Relaxed structures: GeSiC2

In GeSiC2, every Si atom was replaced by Sn or Pb. Each began in the structure of GeSiC2, and the atoms and the lattice relaxed within its symmetry.

GeSiC2 (R3m), unstable to distortion according to a learned potential, relaxed in r2SCAN+rVV10 (VASP):
{"group": "R3m", "cell": {"a": 3.15, "c": 20.993}, "sites": [["C", "3a", 0, 0, 0.2479], ["C", "3a", 0, 0, 0.7526], ["Ge", "3a", 0, 0, 0.0853], ["Si", "3a", 0, 0, 0.9142]]}

GeSiC2 (R3m), unstable to distortion according to a learned potential, relaxed in rev-vdW-DF2 (VASP):
{"group": "R3m", "cell": {"a": 3.168, "c": 20.795}, "sites": [["C", "3a", 0, 0, 0.2478], ["C", "3a", 0, 0, 0.7532], ["Ge", "3a", 0, 0, 0.085], ["Si", "3a", 0, 0, 0.914]]}

GeSiC2 (R3m), unstable to distortion according to a learned potential, relaxed in LDA (CP2K):
{"group": "R3m", "cell": {"a": 3.118, "c": 20.423}, "sites": [["C", "3a", 0, 0, 0.2472], ["C", "3a", 0, 0, 0.752], ["Ge", "3a", 0, 0, 0.9149], ["Si", "3a", 0, 0, 0.0859]]}

GeSnC2 (R3m), unstable to distortion according to a learned potential, relaxed in r2SCAN+rVV10 (VASP):
{"group": "R3m", "cell": {"a": 3.357, "c": 16.962}, "sites": [["C", "3a", 0, 0, 0.2667], ["C", "3a", 0, 0, 0.777], ["Ge", "3a", 0, 0, 0.8936], ["Sn", "3a", 0, 0, 0.0626]]}

GeSnC2 (R3m), unstable to distortion according to a learned potential, relaxed in rev-vdW-DF2 (VASP):
{"group": "R3m", "cell": {"a": 3.382, "c": 17.214}, "sites": [["C", "3a", 0, 0, 0.2646], ["C", "3a", 0, 0, 0.7777], ["Ge", "3a", 0, 0, 0.8939], ["Sn", "3a", 0, 0, 0.0637]]}

GeSnC2 (R3m), unstable to distortion according to a learned potential, relaxed in LDA (CP2K):
{"group": "R3m", "cell": {"a": 3.318, "c": 16.916}, "sites": [["C", "3a", 0, 0, 0.2627], ["C", "3a", 0, 0, 0.7775], ["Ge", "3a", 0, 0, 0.8944], ["Sn", "3a", 0, 0, 0.0654]]}

GePbC2 (R3m), unstable to distortion according to a learned potential, relaxed in r2SCAN+rVV10 (VASP):
{"group": "R3m", "cell": {"a": 3.428, "c": 18.016}, "sites": [["C", "3a", 0, 0, 0.2579], ["C", "3a", 0, 0, 0.785], ["Ge", "3a", 0, 0, 0.8941], ["Pb", "3a", 0, 0, 0.0631]]}

GePbC2 (R3m), unstable to distortion according to a learned potential, relaxed in rev-vdW-DF2 (VASP):
{"group": "R3m", "cell": {"a": 3.438, "c": 18.325}, "sites": [["C", "3a", 0, 0, 0.2572], ["C", "3a", 0, 0, 0.7865], ["Ge", "3a", 0, 0, 0.894], ["Pb", "3a", 0, 0, 0.0623]]}

GePbC2 (R3m), unstable to distortion according to a learned potential, relaxed in LDA (CP2K):
{"group": "R3m", "cell": {"a": 3.376, "c": 17.591}, "sites": [["C", "3a", 0, 0, 0.2168], ["C", "3a", 0, 0, 0.7429], ["Ge", "3a", 0, 0, 0.1056], ["Pb", "3a", 0, 0, 0.9347]]}
